KAuCl2 (C2/m)

The starting structure is a calculated one from the Alexandria database (agm003170403).

The geometry is from PBEsol (VASP, 450 eV cutoff) under symmetry constraints. Single-point runs followed with the hybrid HSE06 (our DFT code) and the hybrid HISS+SOC (our DFT code). Values from r2SCAN (our DFT code) follow a separate relaxation.

Computing times, on virtual CPUs of a shared AMD EPYC server
Method | k-points | One run
PBEsol (VASP) | 7×7×4 | not given
r2SCAN (our DFT code) | 7×7×4 | 23 s on 1 CPU
HSE06 (our DFT code) | 4×4×2 | 29 s on 1 CPU
HISS+SOC (our DFT code) | 4×4×2 | 83 s on 2 CPUs
One run is the wall time to compute the 4-atom cell from scratch, at fixed geometry with those k-points, plus any analysis of its bands, orbitals and charges, which differs between methods.

HISS is a doubly range-separated hybrid on PBE, with exact exchange only at middle range.

Property | Method and value
Band gap (eV) | PBEsol gives 3.57, HSE06 gives 5.04, HISS+SOC gives 5.46, r2SCAN gives 3.93
Formation energy (eV/atom) | PBEsol gives −1.067, r2SCAN gives −1.250
Volume per atom (Å³) | PBEsol gives 37.62, r2SCAN gives 37.48
Mean static permittivity | PBEsol gives 3.8
Harmonic-mean electron mass (m_e) | PBEsol gives 0.703, r2SCAN gives 0.693
Long-wavelength refractive index | PBEsol gives 1.56
Highest TO phonon at Γ (cm⁻¹) | PBEsol gives 348, r2SCAN gives 335

In PBEsol the gap is indirect; the valence edge is mainly Au d and Cl p. LDA in our DFT code has no result, as its relaxation didn't settle in 14 steps. The machine-learned potential PET-MAD-S 1.6 has no result, as it relaxes the crystal to another structure.

At 0 K, PBEsol finds almost no stiffness against one strain, though GAM in the program VASP finds no imaginary vibration at the zone centre.

data_KAuCl2
_symmetry_space_group_name_H-M 'C2/m'
_symmetry_Int_Tables_number 12
_cell_length_a 8.676
_cell_length_b 4.921
_cell_length_c 7.527
_cell_angle_alpha 90
_cell_angle_beta 110.55
_cell_angle_gamma 90
loop_
_atom_site_label
_atom_site_fract_x
_atom_site_fract_y
_atom_site_fract_z
Cl1 0.386 0 0.1813
K1 0 0 0
Au1 0 0.5 0.5

K has 6 Cl at 3.14 Å.